Trigonal Hf2NbTi2C5 from first principles

This crystal was derived from Hf2TaTi2C5 (R-3m; itself made from HfC by substitution) by replacing Ta by Nb.

How was it computed?
Structure relaxed by PBE in the program VASP. Relaxed separately: the machine-learned potential PET-OMat-S.

Computing times, on virtual CPUs of a shared server
Method | k-points | One run
PBE (VASP) | 12×12×12 | 2.9 min on 8 CPUs
r2SCAN (VASP) | 12×12×12 | 3 min on 12 CPUs
PET-OMat-S | n/a | under 1 s on 1 CPU
One run is the wall time to compute the 10-atom cell from scratch, at fixed geometry with those k-points, plus any analysis of its bands, orbitals and charges, which differs between methods.

The density of states is a broadened average over interpolated bands, and can be 20% or more from the value at the Fermi level itself. The formation energy's elemental references include diamond-cubic C.

What does the calculation predict?
Property | PBE | PET-OMat-S
Formation energy (eV/atom) | −0.872 | −0.848
Volume per atom (Å³) | 11.36 | 11.38
Bulk modulus (GPa) | n/a | 246
Density of states at E_F (states/eV per atom) | 0.24 | n/a

It has no band gap in PBE, and the states at the Fermi level are mainly Ti d, C p and Nb d.

What is known of its stability?
At 0 K, PET-OMat-S finds no imaginary vibration in a supercell of 40 atoms.

Where are the atoms?
The crystal is trigonal, R-3m (No. 166, hexagonal axes), with a = 3.184 Å, c = 38.808 Å. Its sites are C 6c (0, 0, 0.3004), 6c (0, 0, 0.0964), 3b (0, 0, 1/2); Ti 6c (0, 0, 0.3983); Hf 6c (0, 0, 0.2017); Nb 3a (0, 0, 0).